Al3Zn5P4 (Cm)

This crystal was modelled from Mg2B (P-3m1) by replacing Mg by Al, then replacing B by P, then replacing 62.5% of the Al by Zn in an ordered pattern.

We optimised the atoms and lattice with plane-wave PBEsol in our DFT code, keeping the symmetry. For comparison we relaxed it with the hybrid HSE06 (our DFT code) and the machine-learned potential PET-MAD-S 1.6.

Computing times, on virtual CPUs of a shared AMD EPYC server
Method | k-points | One run
PBEsol (our DFT code) | 10×10×10 | 2 min on 2 CPUs
r2SCAN (our DFT code) | 10×10×10 | 2 min on 2 CPUs
HSE06 (our DFT code) | 10×10×10 | 2.4 min on 16 CPUs
PET-MAD-S 1.6 | n/a | under 1 s on 1 CPU
One run is the wall time to compute the 12-atom cell from scratch, at fixed geometry with those k-points, plus any analysis of its bands, orbitals and charges, which differs between methods.

The formation energy's elemental references include orthorhombic P. HSE06 tends to make a metal's bands too wide and its moments too large, so a GGA is often nearer to measurement. The density of states is a broadened average over interpolated bands, and can be 20% or more from the value at the Fermi level itself.

The crystal is monoclinic, Cm (No. 8), with a = 22.249 Å, b = 3.202 Å, c = 5.538 Å, β = 104.4°. Its sites are P 2a (0.9666, 0, 0.301), 2a (0.4702, 0, 0.802), 2a (0.0323, 0, 0.696), 2a (0.5296, 0, 0.200); Zn 2a (0.1139, 0, 0.117), 2a (0.6158, 0, 0.610), 2a (0.3839, 0, 0.401), 2a (0.8848, 0, 0.871), 2a (0.7960, 0, 0.458); Al 2a (0.2054, 0, 0.533), 2a (0.7031, 0, 0.041), 2a (0.2985, 0, 0.971).

At 0 K, PBEsol finds no imaginary vibration at the zone centre, though r2SCAN in our DFT code finds a vibration that is very soft or unstable. In PBEsol it is unstable against its elements.

Property | PBEsol | HSE06 | PET-MAD-S 1.6
Formation energy (eV/atom) | 0.097 | 0.150 | 0.136
Volume per atom (Å³) | 15.93 | 16.54 | 16.47
Bulk modulus (GPa) | 80 | n/a | 71
Density of states within 0.4 eV of E_F (states/eV per atom) | 0.34 | 0.31 | n/a

It has no band gap in PBEsol. It has none in HSE06 either. VdW-DF2 in the program VASP has no result, as its relaxation didn't settle in 14 steps. BEEF-vdW in the program VASP has no result, as its relaxation didn't settle in 14 steps.